Relaxed structures: Mn2CoAl

Biaxial strain was applied to Mn2CoAl in the (110) plane. Positive strain is tensile. The atoms and the rest of the lattice relaxed, so that the only stress is the imposed one.

Mn2CoAl (F-43m), -3% biaxial strain in the (110) plane, spin-polarized, relaxed in r2SCAN (our DFT code) (doubtful: the run may have ended in a false, metastable or unconverged electronic or spin state):
{"group": "Imm2", "cell": {"a": 4.051, "b": 4.259, "c": 5.729}, "sites": [["Al", "2b", 0, 0.5, 0.7544], ["Co", "2a", 0, 0, 0.4994], ["Mn", "2a", 0, 0, 0.0009], ["Mn", "2b", 0, 0.5, 0.2452]]}

Mn2CoAl (F-43m), -3% biaxial strain in the (110) plane, spin-polarized, relaxed in PBEsol (our DFT code) (doubtful):
{"group": "Imm2", "cell": {"a": 3.872, "b": 4.055, "c": 5.476}, "sites": [["Al", "2b", 0, 0.5, 0.7508], ["Co", "2a", 0, 0, 0.4995], ["Mn", "2a", 0, 0, 0.9972], ["Mn", "2b", 0, 0.5, 0.2525]]}

Mn2CoAl (F-43m), -3% biaxial strain in the (110) plane, spin-polarized, relaxed in r2SCAN+rVV10 (our DFT code) (doubtful: the run may have ended in a false, metastable or unconverged electronic or spin state):
{"group": "Imm2", "cell": {"a": 4.04, "b": 4.246, "c": 5.713}, "sites": [["Al", "2b", 0, 0.5, 0.2457], ["Co", "2a", 0, 0, 0.5006], ["Mn", "2a", 0, 0, 0.999], ["Mn", "2b", 0, 0.5, 0.7546]]}

Mn2CoAl (F-43m), -3% biaxial strain in the (110) plane, spin-polarized, relaxed in HSE06 (VASP) (doubtful: the run may have ended in a false, metastable or unconverged electronic or spin state):
{"group": "Imm2", "cell": {"a": 4.087, "b": 4.286, "c": 5.779}, "sites": [["Al", "2b", 0, 0.5, 0.2443], ["Co", "2a", 0, 0, 0.502], ["Mn", "2a", 0, 0, 0.9982], ["Mn", "2b", 0, 0.5, 0.7555]]}

Mn2CoAl (F-43m), -1.5% biaxial strain in the (110) plane, spin-polarized, relaxed in r2SCAN+rVV10 (our DFT code) (doubtful: the run may have ended in a false, metastable or unconverged electronic or spin state):
{"group": "Imm2", "cell": {"a": 4.102, "b": 4.206, "c": 5.802}, "sites": [["Al", "2b", 0, 0.5, 0.2477], ["Co", "2a", 0, 0, 0.5003], ["Mn", "2a", 0, 0, 0.9995], ["Mn", "2b", 0, 0.5, 0.7526]]}

Mn2CoAl (F-43m), -1.5% biaxial strain in the (110) plane, spin-polarized, relaxed in HSE06 (VASP) (doubtful: the run may have ended in a false, metastable or unconverged electronic or spin state):
{"group": "Imm2", "cell": {"a": 4.15, "b": 4.253, "c": 5.869}, "sites": [["Al", "2b", 0, 0.5, 0.2471], ["Co", "2a", 0, 0, 0.5007], ["Mn", "2a", 0, 0, 0.9993], ["Mn", "2b", 0, 0.5, 0.7529]]}

Mn2CoAl (F-43m), +1.5% biaxial strain in the (110) plane, spin-polarized, relaxed in r2SCAN+rVV10 (our DFT code) (doubtful: the run may have ended in a false, metastable or unconverged electronic or spin state):
{"group": "Imm2", "cell": {"a": 4.121, "b": 4.227, "c": 5.978}, "sites": [["Al", "2b", 0, 0.5, 0.7527], ["Co", "2a", 0, 0, 0.4999], ["Mn", "2a", 0, 0, 0.0004], ["Mn", "2b", 0, 0.5, 0.247]]}

Mn2CoAl (F-43m), +1.5% biaxial strain in the (110) plane, spin-polarized, relaxed in HSE06 (VASP) (doubtful: the run may have ended in a false, metastable or unconverged electronic or spin state):
{"group": "Imm2", "cell": {"a": 4.176, "b": 4.276, "c": 6.048}, "sites": [["Al", "2b", 0, 0.5, 0.2474], ["Co", "2a", 0, 0, 0.4995], ["Mn", "2a", 0, 0, 0.0001], ["Mn", "2b", 0, 0.5, 0.7531]]}

Mn2CoAl (F-43m), +3% biaxial strain in the (110) plane, spin-polarized, relaxed in r2SCAN (our DFT code) (doubtful: the run may have ended in a false, metastable or unconverged electronic or spin state):
{"group": "Imm2", "cell": {"a": 4.089, "b": 4.302, "c": 6.084}, "sites": [["Al", "2b", 0, 0.5, 0.2442], ["Co", "2a", 0, 0, 0.5002], ["Mn", "2a", 0, 0, 0.9992], ["Mn", "2b", 0, 0.5, 0.7564]]}

Mn2CoAl (F-43m), +3% biaxial strain in the (110) plane, spin-polarized, relaxed in PBEsol (our DFT code) (doubtful):
{"group": "Imm2", "cell": {"a": 3.932, "b": 4.112, "c": 5.815}, "sites": [["Al", "2b", 0, 0.5, 0.7507], ["Co", "2a", 0, 0, 0.4998], ["Mn", "2a", 0, 0, 0.9971], ["Mn", "2b", 0, 0.5, 0.2524]]}

Mn2CoAl (F-43m), +3% biaxial strain in the (110) plane, spin-polarized, relaxed in N12 (VASP) (doubtful):
{"group": "Imm2", "cell": {"a": 3.904, "b": 4.094, "c": 5.79}, "sites": [["Al", "2b", 0, 0.5, 0.7506], ["Co", "2a", 0, 0, 0.501], ["Mn", "2a", 0, 0, 0.9963], ["Mn", "2b", 0, 0.5, 0.2521]]}

Mn2CoAl (F-43m), +3% biaxial strain in the (110) plane, spin-polarized, relaxed in r2SCAN+rVV10 (our DFT code) (doubtful: the run may have ended in a false, metastable or unconverged electronic or spin state):
{"group": "Imm2", "cell": {"a": 4.079, "b": 4.29, "c": 6.067}, "sites": [["Al", "2b", 0, 0.5, 0.2444], ["Co", "2a", 0, 0, 0.5002], ["Mn", "2a", 0, 0, 0.9992], ["Mn", "2b", 0, 0.5, 0.7563]]}

Mn2CoAl (F-43m), +3% biaxial strain in the (110) plane, spin-polarized, relaxed in HSE06 (VASP) (doubtful: the run may have ended in a false, metastable or unconverged electronic or spin state):
{"group": "Imm2", "cell": {"a": 4.134, "b": 4.339, "c": 6.137}, "sites": [["Al", "2b", 0, 0.5, 0.2437], ["Co", "2a", 0, 0, 0.5001], ["Mn", "2a", 0, 0, 0.9994], ["Mn", "2b", 0, 0.5, 0.7568]]}

Mn2CoAl (F-43m), +3% biaxial strain in the (110) plane, other dimensions held, spin-polarized, relaxed in r2SCAN (our DFT code) (doubtful: the run may have ended in a false, metastable or unconverged electronic or spin state):
{"group": "Imm2", "cell": {"a": 4.176, "b": 4.302, "c": 6.084}, "sites": [["Al", "2b", 0, 0.5, 0.2466], ["Co", "2a", 0, 0, 0.4999], ["Mn", "2a", 0, 0, 0.9995], ["Mn", "2b", 0, 0.5, 0.7539]]}

Mn2CoAl (F-43m), +3% biaxial strain in the (110) plane, other dimensions held, spin-polarized, relaxed in PBEsol (our DFT code) (doubtful):
{"group": "Imm2", "cell": {"a": 3.992, "b": 4.112, "c": 5.815}, "sites": [["Al", "2b", 0, 0.5, 0.7505], ["Co", "2a", 0, 0, 0.4998], ["Mn", "2a", 0, 0, 0.998], ["Mn", "2b", 0, 0.5, 0.2517]]}

Mn2CoAl (F-43m), +3% biaxial strain in the (110) plane, other dimensions held, spin-polarized, relaxed in r2SCAN+rVV10 (our DFT code) (doubtful: the run may have ended in a false, metastable or unconverged electronic or spin state):
{"group": "Imm2", "cell": {"a": 4.165, "b": 4.29, "c": 6.067}, "sites": [["Al", "2b", 0, 0.5, 0.2466], ["Co", "2a", 0, 0, 0.5], ["Mn", "2a", 0, 0, 0.9995], ["Mn", "2b", 0, 0.5, 0.7539]]}
